Relaxed structures: WReSe4

In WReSe4, every Se atom was replaced by S or Te. Each began in the structure of WReSe4, and the atoms and the lattice relaxed within its symmetry.

WReSe4 (P-6m2), unstable to distortion according to a learned potential, relaxed in rev-vdW-DF2 (VASP):
{"group": "P-6m2", "cell": {"a": 3.302, "c": 12.943}, "sites": [["Re", "1d", "1/3", "2/3", 0.5], ["Se", "2g", 0, 0, 0.3712], ["Se", "2h", "1/3", "2/3", 0.1306], ["W", "1a", 0, 0, 0]]}
